Relaxed structures: KNbO3

One point defect at a time was put into KNbO3: O vacancy (5-fold site); K vacancy. The perfect cell has 30 atoms. Its lattice was held, and the atoms relaxed.

A neutral O vacancy (5-fold site) in KNbO3 (Amm2), 30-atom cell, spin-polarized, relaxed in PBEsol (VASP):
29
Lattice="-3.9629 0 5.698 -3.9629 0 -5.698 0 -8.5221 2.849" pbc="T T T"
O -3.923 -4.261 -4.153
O -3.864 -1.383 -4.186
K -5.944 -0.002 -2.759
Nb -3.961 -2.852 -2.729
O -3.857 -7.14 -1.338
O -3.963 -4.261 -1.304
O -4.068 -1.382 -1.27
O -5.944 -5.729 0.053
Nb -3.965 -5.669 0.121
K -5.944 -2.907 0.117
K -1.981 -2.887 0.124
Nb -3.874 0 0.121
O -1.981 0 0.122
Nb -0.088 0 0.121
K -1.981 -8.52 0.152
O -1.981 -5.703 0.189
O -4.003 -4.261 1.545
O -4.062 -1.383 1.512
O -4.062 -7.139 1.579
O -1.981 -2.819 2.903
K -5.944 -5.615 2.974
K -1.981 -5.635 2.967
Nb -3.965 -2.852 2.969
O -5.944 -2.793 3.038
O -4.069 -7.14 4.36
O -3.963 -4.261 4.394
O -3.858 -1.382 4.428
Nb -3.961 -5.669 5.819
O -3.864 -7.139 7.277

A neutral K vacancy in KNbO3 (Amm2), 30-atom cell, spin-polarized, relaxed in PBEsol (VASP):
29
Lattice="-3.9629 0 5.698 -3.9629 0 -5.698 0 -8.5221 2.849" pbc="T T T"
O -3.961 -4.241 -4.087
O -3.975 -1.439 -4.121
Nb -3.948 -2.806 -2.841
K -5.944 0 -2.774
O -3.98 -7.083 -1.273
O -3.972 -4.282 -1.237
O -3.983 -1.426 -1.243
Nb -3.95 -5.714 0.008
K -5.944 -2.848 0.09
K -1.981 -2.839 0.074
O -5.944 -5.691 0.193
O -1.981 -5.648 0.186
O -1.981 -0.004 0.204
O -3.977 -7.097 1.606
O -3.965 -4.241 1.611
O -3.951 -1.439 1.577
Nb -3.961 -8.521 2.846
Nb -0.002 -8.521 2.846
K -5.944 -5.685 2.94
K -1.981 -5.671 2.923
Nb -3.977 -2.806 2.857
O -5.944 -8.519 2.991
O -5.944 -2.873 3.045
O -1.981 -2.833 3.032
O -3.946 -7.083 4.425
O -3.954 -4.282 4.461
O -3.943 -1.426 4.455
Nb -3.976 -5.714 5.706
O -3.949 -7.097 7.304
